Relaxed structures: NiCu2Al3

In NiCu2Al3, every Ni atom was replaced by Co or Pt. Each began in the structure of NiCu2Al3, and the atoms and the lattice relaxed within its symmetry.

NiCu2Al3 (P4/mmm), relaxed in r2SCAN (VASP):
{"group": "P4/mmm", "cell": {"a": 2.881, "c": 9.015}, "sites": [["Al", "1a", 0, 0, 0], ["Al", "2g", 0, 0, 0.3445], ["Cu", "2h", 0.5, 0.5, 0.1705], ["Ni", "1d", 0.5, 0.5, 0.5]]}

NiCu2Al3 (P4/mmm), relaxed in PBE (CP2K) (doubtful: it relaxed to a cell whose proportions differ from the given one's by over 8%):
{"group": "P4/mmm", "cell": {"a": 2.909, "c": 9.157}, "sites": [["Al", "1a", 0, 0, 0], ["Al", "2g", 0, 0, 0.3451], ["Cu", "2h", 0.5, 0.5, 0.1709], ["Ni", "1d", 0.5, 0.5, 0.5]]}

PtCu2Al3 (P4/mmm), unstable to distortion according to a learned potential, relaxed in LDA (Quantum ESPRESSO):
{"group": "P4/mmm", "cell": {"a": 3.079, "c": 8.284}, "sites": [["Al", "1a", 0, 0, 0], ["Al", "2g", 0, 0, 0.3266], ["Cu", "2h", 0.5, 0.5, 0.1602], ["Pt", "1d", 0.5, 0.5, 0.5]]}

PtCu2Al3 (P4/mmm), unstable to distortion according to a learned potential, relaxed in PBE (CP2K):
{"group": "P4/mmm", "cell": {"a": 3.16, "c": 8.402}, "sites": [["Al", "1a", 0, 0, 0], ["Al", "2g", 0, 0, 0.3285], ["Cu", "2h", 0.5, 0.5, 0.1607], ["Pt", "1d", 0.5, 0.5, 0.5]]}

PtCu2Al3 (P4/mmm), held on the lattice of NiCu2Al3, relaxed in PBEsol (VASP):
{"group": "P4/mmm", "cell": {"a": 2.954, "c": 8.574}, "sites": [["Al", "1a", 0, 0, 0], ["Al", "2g", 0, 0, 0.3234], ["Cu", "2h", 0.5, 0.5, 0.1588], ["Pt", "1d", 0.5, 0.5, 0.5]]}
